Crystal record: ZrHfCl6 (P-31m)

This crystal was modelled from ZrTiCl6 (P-31m; itself made from ZrCl3 by substitution) by replacing Ti by Hf.

How was it computed?
rev-vdW-DF2: plane-wave DFT (VASP), gave the structure
r2SCAN: meta-GGA DFT (VASP), at the rev-vdW-DF2 geometry
LDA: plane-wave DFT (Quantum ESPRESSO), at the rev-vdW-DF2 geometry

Computing times, on virtual CPUs of a shared server
Method | k-points | One run
rev-vdW-DF2 (VASP) | 7×7×7 | 2.6 min on 4 CPUs
r2SCAN (VASP) | 7×7×7 | 2.6 min on 6 CPUs
HSE06 (VASP) | 4×4×4 | 6 min on 16 CPUs
One run is the wall time to compute the 8-atom cell from scratch, at fixed geometry with those k-points, plus any analysis of its bands, orbitals and charges, which differs between methods.

The density of states is a broadened average over interpolated bands, and can be 20% or more from the value at the Fermi level itself. The orbitals' densities at the program's own Fermi level add up to more than the rev-vdW-DF2 density of states. Two such values in three are over 10% too low, and some by half.

Where are the atoms?
{"space_group": "P-31m (No. 162)", "abc_angstrom": [6.318, 6.318, 5.991], "angles": [90, 90, 120], "sites": [["Cl", "6k", 0, 0.3233, 0.2556], ["Hf", "1b", 0, 0, 0.5], ["Zr", "1a", 0, 0, 0]]}

What is known of its stability?
At 0 K, local-orbital optB88-vdW in the program SIESTA finds no imaginary vibration at the zone centre.

What does the calculation predict?
Method | Band gap (eV) | Formation energy (eV/atom) | Volume per atom (Å³) | Density of states at E_F (states/eV per atom)
rev-vdW-DF2 | 0.00 | −1.902 | 25.88 | 0.28
r2SCAN | 0.13 | n/a | n/a | n/a
LDA | 0.00 | n/a | n/a | 0.35

It has no band gap in rev-vdW-DF2, and the states at the Fermi level are mainly Zr d. With 9×9×9 k-points in place of 7×7×7, rev-vdW-DF2 gives a density of states at E_F of 0.32 states/eV per atom.